Computed properties of PbSi4C5 (I-4m2)

This crystal was modelled from SnSi4C5 (I-4m2; itself made from SiC by substitution) by replacing Sn by Pb.

We optimised the atoms and lattice with plane-wave PBEsol, keeping the symmetry. We then ran the hybrid PBE0 on the result. For comparison we relaxed it with the machine-learned potential PET-OMat-S and r2SCAN.

Computing times, on virtual CPUs of a shared Intel Xeon (Granite Rapids) server
Method | k-points | One run
PBEsol | 11×11×11 | 1.8 min on 1 CPU
r2SCAN | 11×11×11 | 1.8 min on 1 CPU
PBE0 | 6×6×6 | 3.6 min on 2 CPUs
PET-OMat-S | n/a | under 1 s on 1 CPU
One run is the wall time to compute the 10-atom cell from scratch, at fixed geometry with those k-points, plus any analysis of its bands, orbitals and charges, which differs between methods.

Spin-orbit coupling is left out of the properties listed below, though the crystal holds Pb. The formation energy's elemental references include diamond-cubic C.

Tetragonal, I-4m2 (No. 119), with a = 3.191 Å, c = 22.846 Å
C 4e (0, 0, 0.1834), 4e (0, 0, 0.4071), 2a (0, 0, 0)
Si 4f (1/2, 0, 0.0464), 4f (0, 1/2, 0.1395)
Pb 2d (1/2, 0, 1/4)

Si has 4 C at 1.88 to 1.92 Å; Pb has 4 C at 2.21 Å.

At 0 K, PET-OMat-S finds no imaginary vibration at the zone centre. In PBEsol it is unstable against its elements.

Property | PBEsol | PBE0 | PET-OMat-S | r2SCAN
Band gap (eV) | 0.78 | 2.39 | n/a | 1.19
Formation energy (eV/atom) | 0.179 | n/a | 0.187 | 0.106
Volume per atom (Å³) | 11.63 | n/a | 11.84 | 11.66
Bulk modulus (GPa) | n/a | n/a | 177 | n/a
Harmonic-mean electron mass (m_e) | 0.318 | n/a | n/a | 0.319

In PBEsol the gap is direct; the valence edge is mainly C p; the conduction edge is mainly Si p and C s.